Trigonal CsLiZnF6 from first principles

This crystal was modelled from CsLiHgF6 (P312) by rearranging the Li and Hg atoms into a pattern of space group P-31c, then replacing Hg by Zn.

Method
The geometry is from r2SCAN (VASP, 520 eV cutoff) under symmetry constraints. Values from the machine-learned potential PET-MAD-S 1.6 follow a separate relaxation.

Computing times, on virtual CPUs of a shared Intel Xeon server
Method | k-points | One run
r2SCAN (VASP) | 7×7×3 | 3.8 min on 16 CPUs
HSE06 (VASP) | 4×4×2 | 25 min on 16 CPUs
PET-MAD-S 1.6 | n/a | under 1 s on 1 CPU
One run is the wall time to compute the 18-atom cell from scratch, at fixed geometry with those k-points, plus any analysis of its bands, orbitals and charges, which differs between methods.

Properties
Formation energy (eV/atom): r2SCAN gives −2.174, PET-MAD-S 1.6 gives −2.180
Volume per atom (Å³): r2SCAN gives 16.32, PET-MAD-S 1.6 gives 16.55
Bulk modulus (GPa): PET-MAD-S 1.6 gives 23

It has no band gap in r2SCAN.

Stability
At 0 K, PET-MAD-S 1.6 finds no imaginary vibration in a supercell of 72 atoms.

Structure
The crystal is trigonal (P-31c). Its primitive cell in extended XYZ format, in Å:
18
Lattice="5.1759 0 0 -2.5879 4.4825 0 0 0 12.6637" pbc="T T T"
Li 0 2.988 3.166
Li 2.588 1.494 9.498
Zn 0 2.988 9.498
Zn 2.588 1.494 3.166
F 4.132 1.695 4.256
F -0.946 1.751 10.588
F 1.642 2.731 4.256
F 1.544 2.788 10.588
F 1.989 0.056 4.256
F -0.599 4.426 10.588
F 3.187 0.056 2.076
F 0.599 4.426 8.408
F 1.044 1.695 2.076
F 0.946 1.751 8.408
F 3.534 2.731 2.076
F -1.544 2.788 8.408
Cs 0 0 0
Cs 0 0 6.332

Cs has 6 F at 2.88 Å; Li has 6 F at 1.99 Å; Zn has 6 F at 1.90 Å.